Relaxed structures: In4AlP3As2

Films of In4AlP3As2 with (11-20) faces were cut to different thicknesses. Each has the bulk's composition, and bare surfaces. Indices refer to the conventional cell of the ordered crystal (R3m). The in-plane lattice was held at the bulk's, and all atoms relaxed.

In4AlP3As2 (R3m), relaxed in PBEsol:
{"group": "R3m", "cell": {"a": 4.155, "c": 50.948}, "sites": [["Al", "3a", 0, 0, 0.9999], ["As", "3a", 0, 0, 0.5522], ["As", "3a", 0, 0, 0.7486], ["In", "3a", 0, 0, 0.1999], ["In", "3a", 0, 0, 0.3962], ["In", "3a", 0, 0, 0.6036], ["In", "3a", 0, 0, 0.8], ["P", "3a", 0, 0, 0.15], ["P", "3a", 0, 0, 0.346], ["P", "3a", 0, 0, 0.9536]]}

The (11-20) surface of In4AlP3As2 (R3m), 4.2 Å film, relaxed in PBEsol:
20
Lattice="17.1511 0 0 -1.0066 7.126 0 0 0 15.0776" pbc="T T F"
As 11.293 0.253 6.102
As 4.17 1.533 6.107
P 14.391 3.169 6.301
P 7.235 4.455 6.258
P 0.01 5.809 6.533
In 13.56 0.968 7.19
In 6.426 2.265 7.213
In 9.459 5.161 7.216
Al 16.428 3.716 7.283
In 2.289 6.519 7.319
Al 16.932 0.153 7.795
In 2.792 2.956 7.758
In 9.963 1.598 7.862
In 13.057 4.531 7.888
In 5.923 5.828 7.864
P 0.514 2.246 8.544
P 7.738 0.892 8.819
P 13.887 6.732 8.776
As 10.79 3.816 8.975
As 3.667 5.096 8.971

The (11-20) surface of In4AlP3As2 (R3m), 6.2 Å film, relaxed in PBEsol:
30
Lattice="17.1511 0 0 -1.0066 7.126 0 0 0 17.1553" pbc="T T F"
As 11.131 0.449 6.14
As 3.921 1.808 6.153
P 14.329 3.28 6.288
P 7.07 4.63 6.266
P -0.198 5.962 6.503
In 13.605 0.93 6.83
In 6.405 2.267 6.843
In 9.477 5.138 6.789
In 2.228 6.526 6.846
Al 16.476 3.725 7.043
P 7.714 0.913 8.578
In 10.288 1.203 8.578
P 0.469 2.283 8.578
In 3.05 2.595 8.578
As 10.847 3.786 8.578
In 13.475 4.164 8.578
As 3.654 5.16 8.578
In 6.289 5.497 8.578
P 13.867 6.698 8.578
Al -0.914 6.944 8.578
Al 16.476 3.725 10.112
In 13.605 0.93 10.326
In 6.405 2.267 10.313
In 2.228 6.526 10.309
In 9.477 5.138 10.366
P -0.198 5.962 10.652
P 14.329 3.28 10.868
P 7.07 4.63 10.889
As 11.131 0.449 11.015
As 3.921 1.808 11.002

The (11-20) surface of In4AlP3As2 (R3m), 8.3 Å film, relaxed in PBEsol:
40
Lattice="17.1511 0 0 -1.0066 7.126 0 0 0 19.2329" pbc="T T F"
As 11.195 0.428 6.046
As 3.923 1.78 6.066
P 7.041 4.638 6.244
P 14.329 3.28 6.288
P -0.184 5.954 6.593
In 6.333 2.318 6.949
In 9.415 5.207 6.88
In 13.592 0.968 6.964
In 2.216 6.583 7.003
Al 16.413 3.751 7.203
In 10.207 1.314 8.336
In 2.963 2.685 8.365
In 13.341 4.248 8.43
In 6.21 5.584 8.458
P 7.682 0.968 8.604
As 10.747 3.859 8.649
Al -0.944 7.004 8.568
P 0.431 2.318 8.663
As 3.605 5.202 8.688
P 13.85 6.737 8.667
As 4.109 1.639 10.545
As 11.25 0.296 10.583
P 14.353 3.174 10.566
P 7.179 4.531 10.629
P -0.072 5.881 10.57
Al -0.441 3.441 10.665
In 13.844 0.685 10.803
In 6.713 2.021 10.775
In 9.704 4.877 10.897
In 2.46 6.248 10.868
Al 16.917 0.188 12.03
In 2.719 3.02 12.23
In 13.088 4.531 12.269
In 5.83 5.881 12.284
In 9.918 1.644 12.353
P 0.32 2.39 12.639
P 13.826 6.843 12.945
P 7.544 1.075 12.989
As 10.692 3.991 13.187
As 3.42 5.343 13.167
